Relaxed structures: SnReS2Se2

In SnReS2Se2, every Sn atom was replaced by Ge or Pb. Each began in the structure of SnReS2Se2, and the atoms and the lattice relaxed within its symmetry.

GeReS2Se2 (P3m1), spin-polarized, unstable to distortion according to a learned potential, relaxed in rev-vdW-DF2 (VASP):
{"group": "P3m1", "cell": {"a": 3.473, "c": 11.61}, "sites": [["Ge", "1c", "2/3", "1/3", 0.1262], ["Re", "1b", "1/3", "2/3", 0.636], ["S", "1b", "1/3", "2/3", 0.2464], ["S", "1c", "2/3", "1/3", 0.7499], ["Se", "1a", 0, 0, 0.4988], ["Se", "1a", 0, 0, 0.9927]]}

PbReS2Se2 (P3m1), unstable to distortion according to a learned potential, relaxed in rev-vdW-DF2 (VASP):
{"group": "P3m1", "cell": {"a": 3.668, "c": 11.66}, "sites": [["Pb", "1c", "2/3", "1/3", 0.128], ["Re", "1b", "1/3", "2/3", 0.6401], ["S", "1b", "1/3", "2/3", 0.2679], ["S", "1c", "2/3", "1/3", 0.7341], ["Se", "1a", 0, 0, 0.5092], ["Se", "1a", 0, 0, 0.9706]]}

GeReS2Se2 (P3m1), held on the lattice of SnReS2Se2, spin-polarized, relaxed in rev-vdW-DF2 (VASP):
{"group": "P3m1", "cell": {"a": 3.613, "c": 11.701}, "sites": [["Ge", "1c", "2/3", "1/3", 0.1252], ["Re", "1b", "1/3", "2/3", 0.6382], ["S", "1b", "1/3", "2/3", 0.2424], ["S", "1c", "2/3", "1/3", 0.7418], ["Se", "1a", 0, 0, 0.507], ["Se", "1a", 0, 0, 0.9955]]}
